Relaxed structures: BaSr2S3

In BaSr2S3, one Sr atom in 10 was replaced by Sc or Lu. All runs used one cell of 30 atoms, in which the atoms and the lattice relaxed.

BaSr2S3 (Immm), relaxed in r2SCAN:
{"group": "Immm", "cell": {"a": 4.355, "b": 6.194, "c": 13.112}, "sites": [["Ba", "2a", 0, 0, 0], ["S", "2d", 0, 0.5, 0], ["S", "4j", 0, 0.5, 0.3249], ["Sr", "4i", 0, 0, 0.3332]]}

Sc substituting for Sr in BaSr2S3 (Immm), 1 in 10, relaxed in r2SCAN:
30
Lattice="6.4496 3.0647 -6.4931 6.4496 3.0647 6.4931 8.6061 -6.1435 0" pbc="T T T"
Sr 12.903 -0.008 -4.364
Sr 8.595 -0.019 -4.328
S 12.895 -3.1 -4.2
S 8.6 3.063 -4.21
S 6.485 -0.277 -2.26
S 10.749 0.011 -2.296
S 15.058 -0.028 -2.296
Sr 10.72 -3.079 -2.156
Sr 6.446 3.049 -2.151
Sr 10.755 3.078 -2.151
S 8.414 -3.062 -0.188
Ba 8.585 -6.116 -0.009
S 12.886 -3.09 -0.002
Ba 4.322 -0.03 -0.009
Ba 8.632 -0.02 0.028
Ba 12.903 -0.008 -0.006
Ba 17.174 0.003 0.028
S 8.6 3.063 0.005
S 12.92 3.073 -0.002
Sr 10.762 -3.063 2.165
Sr 15.034 -3.059 2.18
Sr 10.772 3.042 2.18
S 6.462 0.018 2.293
S 10.931 -0.015 2.428
S 14.875 -0.002 2.428
S 12.872 -2.804 4.233
S 8.6 3.063 4.218
Sr 8.637 -0.002 4.337
Sc 12.903 -0.008 4.295
S 10.943 -0.019 6.305

Sc substituting for Sr in BaSr2S3 (Immm), 1 in 10, relaxed in PBEsol:
30
Lattice="6.3631 3.0222 -6.4053 6.3631 3.0222 6.4053 8.4919 -6.0606 0" pbc="T T T"
Sr 8.483 -0.019 -4.274
Sr 12.731 -0.01 -4.305
S 8.485 3.021 -4.159
S 12.723 -3.058 -4.147
S 10.605 0.012 -2.26
S 14.857 -0.031 -2.26
S 6.403 -0.285 -2.223
Sr 10.578 -3.038 -2.126
Sr 6.36 3.002 -2.119
Sr 10.61 3.04 -2.119
S 8.291 -3.021 -0.197
Ba 8.471 -6.034 -0.008
S 12.714 -3.05 -0.003
Ba 4.265 -0.03 -0.008
Ba 8.522 -0.02 0.032
Ba 12.731 -0.01 -0.006
Ba 16.94 0.001 0.032
S 8.485 3.021 0.007
S 12.748 3.031 -0.003
Sr 10.615 -3.023 2.131
Sr 14.833 -3.019 2.149
Sr 10.629 3 2.149
S 6.375 0.016 2.258
S 10.788 -0.017 2.393
S 14.674 -0.003 2.393
S 12.695 -2.756 4.182
Sc 12.731 -0.01 4.246
S 8.485 3.021 4.165
Sr 8.52 -0.004 4.279
S 10.808 -0.021 6.209

Sc substituting for Sr in BaSr2S3 (Immm), 1 in 10, relaxed in HSE06:
30
Lattice="6.4355 3.059 -6.4782 6.4355 3.059 6.4782 8.5861 -6.1296 0" pbc="T T T"
Sr 12.874 -0.007 -4.354
Sr 8.567 -0.021 -4.313
S 12.866 -3.092 -4.192
S 8.581 3.058 -4.2
S 6.467 -0.297 -2.251
S 10.722 0.01 -2.289
S 15.026 -0.024 -2.289
Sr 10.695 -3.072 -2.152
Sr 6.43 3.057 -2.146
Sr 10.733 3.059 -2.146
S 8.382 -3.055 -0.201
Ba 8.566 -6.102 -0.008
S 12.857 -3.084 -0.002
Ba 4.312 -0.03 -0.008
Ba 8.607 -0.021 0.025
Ba 12.874 -0.007 -0.006
Ba 17.141 0.007 0.025
S 8.581 3.058 0.001
S 12.892 3.07 -0.002
Sr 10.746 -3.052 2.165
Sr 15.001 -3.05 2.175
Sr 10.747 3.036 2.175
S 6.447 0.019 2.286
S 10.914 -0.015 2.427
S 14.835 0.001 2.427
S 12.846 -2.776 4.227
S 8.581 3.058 4.211
Sr 8.618 -0.001 4.326
Sc 12.874 -0.007 4.289
S 10.931 -0.018 6.277

Lu substituting for Sr in BaSr2S3 (Immm), 1 in 10, relaxed in r2SCAN:
30
Lattice="6.4584 3.0684 -6.5038 6.4584 3.0684 6.5038 8.6186 -6.1523 0" pbc="T T T"
Sr 12.921 -0.009 -4.357
Sr 8.611 -0.011 -4.34
S 12.916 -3.101 -4.209
S 8.612 3.067 -4.212
S 6.49 -0.258 -2.264
S 10.76 0.006 -2.3
S 15.082 -0.024 -2.3
Sr 10.752 -3.085 -2.161
Sr 6.455 3.06 -2.154
Sr 10.769 3.073 -2.154
S 8.441 -3.069 -0.171
Ba 8.607 -6.138 -0.001
S 12.906 -3.092 0
Ba 4.318 -0.017 -0.001
Ba 8.645 -0.011 0.029
Ba 12.921 -0.009 -0.02
Ba 17.198 -0.007 0.029
S 8.612 3.067 0.003
S 12.937 3.073 0
Sr 10.773 -3.076 2.164
Sr 15.064 -3.075 2.176
Sr 10.779 3.056 2.176
S 6.468 0.014 2.295
S 10.92 -0.016 2.41
S 14.922 -0.003 2.41
S 12.895 -2.829 4.239
S 8.612 3.067 4.223
Sr 8.632 -0.002 4.343
Lu 12.921 -0.009 4.317
S 10.943 -0.018 6.333

Lu substituting for Sr in BaSr2S3 (Immm), 1 in 10, relaxed in PBEsol:
30
Lattice="6.3745 3.0269 -6.4175 6.3745 3.0269 6.4175 8.5075 -6.071 0" pbc="T T T"
Sr 8.504 -0.011 -4.287
Sr 12.754 -0.01 -4.3
S 12.75 -3.06 -4.158
S 8.5 3.025 -4.163
S 10.621 0.007 -2.264
S 14.887 -0.027 -2.264
S 6.409 -0.251 -2.23
Sr 10.613 -3.044 -2.131
Sr 6.372 3.012 -2.123
Sr 10.629 3.038 -2.123
S 8.334 -3.029 -0.168
Ba 8.496 -6.057 -0.001
S 12.739 -3.051 0
Ba 4.263 -0.017 -0.001
Ba 8.536 -0.012 0.031
Ba 12.754 -0.01 -0.019
Ba 16.972 -0.009 0.031
S 8.5 3.025 0.004
S 12.769 3.031 0
Sr 10.63 -3.036 2.131
Sr 14.868 -3.035 2.146
Sr 10.64 3.015 2.146
S 6.384 0.012 2.259
S 10.776 -0.017 2.37
S 14.732 -0.003 2.37
S 12.724 -2.797 4.188
S 8.5 3.025 4.172
Sr 8.52 -0.004 4.286
Lu 12.754 -0.01 4.264
S 10.799 -0.019 6.249

Lu substituting for Sr in BaSr2S3 (Immm), 1 in 10, relaxed in HSE06:
30
Lattice="6.4493 3.0655 -6.4923 6.4493 3.0655 6.4923 8.6035 -6.1404 0" pbc="T T T"
Sr 8.594 -0.01 -4.33
Sr 12.901 -0.006 -4.347
S 12.896 -3.092 -4.205
S 8.6 3.065 -4.206
S 6.476 -0.252 -2.258
S 10.742 0.007 -2.292
S 15.06 -0.019 -2.292
Sr 10.736 -3.078 -2.158
Sr 15.048 -3.074 -2.151
Sr 10.755 3.063 -2.151
S 8.433 -3.062 -0.166
Ba 8.593 -6.127 0
S 12.886 -3.083 0
Ba 4.311 -0.015 0
Ba 8.626 -0.009 0.026
Ba 12.901 -0.006 -0.019
Ba 17.177 -0.002 0.026
S 8.6 3.065 0
S 12.917 3.072 0
Sr 10.759 -3.067 2.163
Sr 15.042 -3.066 2.171
Sr 10.761 3.055 2.171
S 6.457 0.015 2.287
S 10.899 -0.013 2.399
S 14.904 0.002 2.399
S 12.877 -2.825 4.234
S 8.6 3.065 4.218
Sr 8.617 0.001 4.335
Lu 12.901 -0.006 4.312
S 10.92 -0.015 6.326
